Computed properties of NbVZn6 (P4/mmm)

The starting structure is that of VZn3 (Pm-3m), with half of the V replaced by Nb in one ordered arrangement.

Structure relaxed by PBE in the program GPAW. Relaxed separately: the machine-learned potential SevenNet-0.

Computing times, on virtual CPUs of a shared server
Method | k-points | One run
PBE (GPAW) | 9×9×5 | 2.8 min on 2 CPUs
SevenNet-0 | n/a | under 1 s on 1 CPU
One run is the wall time to compute the 8-atom cell from scratch, at fixed geometry with those k-points, plus any analysis of its bands, orbitals and charges, which differs between methods.

The density of states is a broadened average over interpolated bands, and can be 20% or more from the value at the Fermi level itself.

Method | Formation energy (eV/atom) | Volume per atom (Å³) | Bulk modulus (GPa) | Density of states at E_F (states/eV per atom)
PBE | −0.101 | 14.58 | n/a | 0.45
SevenNet-0 | −0.100 | 14.87 | 117 | n/a

It has no band gap in PBE, and the states at the Fermi level are mainly V d and Nb d.

At 0 K, SevenNet-0 finds no imaginary vibration in a supercell of 32 atoms.

{"space_group": "P4/mmm (No. 123)", "abc_angstrom": [3.884, 3.884, 7.731], "angles": [90, 90, 90], "sites": [["V", "1b", 0, 0, 0.5], ["Zn", "1c", 0.5, 0.5, 0], ["Zn", "4i", 0, 0.5, 0.2575], ["Zn", "1d", 0.5, 0.5, 0.5], ["Nb", "1a", 0, 0, 0]]}